Magnetic moments of ZrReFe (Amm2)

The starting structure is Materials Project mp-1215350.

VASP relaxed the atoms and the lattice in PBE, with PBE PAW potentials (Fe_pv, Zr_sv, Re), a 520 eV cutoff, Gaussian smearing of 0.1 eV and 3×6×6 k-points along the computed cell's own vectors. The spins are collinear and spin–orbit coupling is left out, so no moment has an orbital part. An atom's moment is the part within a sphere round it, so the atoms' moments needn't add up to the cell's. In a test, such moments on V to Ni lay typically 0.2 to 0.4 μB from measured ordered moments. In a test, a search of spin orders like the one below ended with antiparallel spins for three in four known antiferromagnets, and with parallel ones for seven in eight ferromagnets.

Computing times, on virtual CPUs of a shared Intel Xeon server
Method | k-points | Work | Runs | Total CPU time
PBE (VASP) | 3×6×6 | 1 cell of 12 atoms, relaxed | 7 | 60 h
A total includes any relaxation, mostly from another method's geometry, and further runs for band edges, spin states, other properties or references, whose cells and meshes can differ.

The PBE formation energy is against the pure elements, each relaxed by the same method, and has no fitted corrections. In a test on known compounds, such values lay typically 0.05 eV per atom from measured enthalpies, and over 0.18 in one case of ten. It doesn't show whether the crystal is stable against other compounds.

The crystal is orthorhombic, Amm2 (No. 38), with a = 8.383 Å, b = 5.146 Å, c = 8.947 Å. These and the sites are of the conventional cell, and the computed one has 12 atoms.

Element | Site | Position | Spin moment in PBE (μB)
Fe | 4c | 0.2404, 0, 0.9986 | 1.86
Fe | 4d | 0, 0.2475, 0.4149 | 1.94
Zr | 4c | 0.1816, 0, 0.6677 | −0.15
Zr | 4c | 0.3075, 0, 0.3344 | −0.06
Re | 2a | 0, 0, 0.1686 | 0.05
Re | 4e | 1/2, 0.2515, 0.0842 | 0.05
Re | 2b | 1/2, 0, 0.8319 | 0.08

Property | Method and value
Net spin moment of the 12-atom cell | PBE gives 6.99 μB
Formation energy | PBE gives −0.297 eV/atom
Volume | PBE gives 16.08 Å³ per atom

In PBE the state given has parallel spins, and no gap or one of under 0.1 eV. Its spins started with sizes of 3 μB on Fe. The crystal was first relaxed from a start with parallel spins, and one other pattern of signs was then tried at that geometry. The first state is the one given. The other had antiparallel spins that cancel, and lay within 1 meV per atom of Fe of it, above or below. So small a difference leaves the true order open. The relaxation kept the symmetry of the atoms and their starting spins. Any distortions of under 0.02 Å were then averaged out.